Relaxed structures: NiCu2

Films of NiCu2 with (010) faces were cut to different thicknesses. Each has the bulk's composition, and bare surfaces. The in-plane lattice was held at the bulk's, and all atoms relaxed.

The (010) surface of NiCu2 (Immm), 3.5 Å film, relaxed in r2SCAN:
6
Lattice="7.4993 0 0 0 2.4974 0 0 0 14.7613" pbc="T T F"
Cu 1.296 1.249 6.484
Cu 6.204 1.249 6.484
Ni 3.75 1.249 6.666
Ni 0 0 8.095
Cu 2.454 0 8.277
Cu 5.045 0 8.277

The (010) surface of NiCu2 (Immm), 3.5 Å film, relaxed in PBEsol:
6
Lattice="7.4773 0 0 0 2.49 0 0 0 14.7613" pbc="T T F"
Cu 1.289 1.245 6.487
Cu 6.188 1.245 6.487
Ni 3.739 1.245 6.66
Ni 0 0 8.102
Cu 2.45 0 8.274
Cu 5.027 0 8.274

The (010) surface of NiCu2 (Immm), 7.0 Å film, relaxed in r2SCAN:
12
Lattice="7.4993 0 0 0 2.4974 0 0 0 18.284" pbc="T T F"
Cu 1.274 1.249 6.521
Cu 6.226 1.249 6.521
Ni 3.75 1.249 6.563
Ni 0 0 8.201
Cu 2.515 0 8.271
Cu 4.984 0 8.271
Cu 1.235 1.249 10.013
Cu 6.265 1.249 10.013
Ni 3.75 1.249 10.083
Ni 0 0 11.721
Cu 2.476 0 11.763
Cu 5.023 0 11.763

The (010) surface of NiCu2 (Immm), 7.0 Å film, relaxed in PBEsol:
12
Lattice="7.4773 0 0 0 2.49 0 0 0 18.284" pbc="T T F"
Cu 1.268 1.245 6.528
Cu 6.209 1.245 6.528
Ni 3.739 1.245 6.568
Ni 0 0 8.208
Cu 2.507 0 8.273
Cu 4.971 0 8.273
Cu 1.232 1.245 10.011
Cu 6.245 1.245 10.011
Ni 3.739 1.245 10.076
Ni 0 0 11.716
Cu 2.471 0 11.756
Cu 5.007 0 11.756

The (010) surface of NiCu2 (Immm), 10.6 Å film, relaxed in r2SCAN:
18
Lattice="7.4993 0 0 0 2.4974 0 0 0 21.8066" pbc="T T F"
Cu 1.265 1.249 6.51
Ni 3.75 1.249 6.547
Cu 6.234 1.249 6.51
Ni 0 0 8.21
Cu 2.511 0 8.254
Cu 4.989 0 8.254
Cu 1.239 1.249 10.014
Ni 3.75 1.249 10.036
Cu 6.26 1.249 10.014
Ni 0 0 11.77
Cu 2.511 0 11.793
Cu 4.989 0 11.793
Cu 1.239 1.249 13.552
Ni 3.75 1.249 13.596
Cu 6.26 1.249 13.552
Ni 0 0 15.26
Cu 2.484 0 15.296
Cu 5.015 0 15.296

The (010) surface of NiCu2 (Immm), 10.6 Å film, relaxed in PBEsol:
18
Lattice="7.4773 0 0 0 2.49 0 0 0 21.8066" pbc="T T F"
Cu 1.261 1.245 6.524
Cu 6.217 1.245 6.524
Ni 3.739 1.245 6.559
Ni 0 0 8.222
Cu 2.502 0 8.263
Cu 4.975 0 8.263
Cu 1.236 1.245 10.017
Ni 3.739 1.245 10.038
Cu 6.242 1.245 10.017
Ni 0 0 11.769
Cu 2.503 0 11.789
Cu 4.974 0 11.789
Cu 1.236 1.245 13.543
Cu 6.241 1.245 13.543
Ni 3.739 1.245 13.585
Ni 0 0 15.248
Cu 2.478 0 15.283
Cu 4.999 0 15.283

The (010) surface of NiCu2 (Immm), 14.1 Å film, relaxed in r2SCAN:
24
Lattice="7.4993 0 0 0 2.4974 0 0 0 25.3293" pbc="T T F"
Cu 1.265 1.249 6.507
Ni 3.75 1.249 6.542
Cu 6.235 1.249 6.507
Ni 0 0 8.206
Cu 2.51 0 8.251
Cu 4.989 0 8.251
Cu 1.235 1.249 10.009
Ni 3.75 1.249 10.028
Cu 6.264 1.249 10.009
Ni 0 0 11.78
Cu 2.506 0 11.78
Cu 4.993 0 11.78
Cu 1.244 1.249 13.549
Ni 3.75 1.249 13.55
Cu 6.256 1.249 13.549
Ni 0 0 15.301
Cu 2.515 0 15.32
Cu 4.985 0 15.32
Cu 1.239 1.249 17.078
Ni 3.75 1.249 17.123
Cu 6.26 1.249 17.078
Ni 0 0 18.787
Cu 2.485 0 18.822
Cu 5.014 0 18.822

The (010) surface of NiCu2 (Immm), 14.1 Å film, relaxed in PBEsol:
24
Lattice="7.4773 0 0 0 2.49 0 0 0 25.3293" pbc="T T F"
Cu 1.26 1.245 6.526
Cu 6.217 1.245 6.526
Ni 3.739 1.245 6.56
Ni 0 0 8.223
Cu 2.502 0 8.265
Cu 4.975 0 8.265
Cu 1.232 1.245 10.018
Ni 3.739 1.245 10.036
Cu 6.245 1.245 10.018
Ni 0 0 11.783
Cu 2.498 0 11.783
Cu 4.979 0 11.783
Cu 1.24 1.245 13.547
Ni 3.739 1.245 13.546
Cu 6.237 1.245 13.547
Ni 0 0 15.294
Cu 2.507 0 15.312
Cu 4.971 0 15.312
Cu 1.237 1.245 17.064
Ni 3.739 1.245 17.106
Cu 6.241 1.245 17.064
Ni 0 0 18.77
Cu 2.479 0 18.804
Cu 4.999 0 18.804
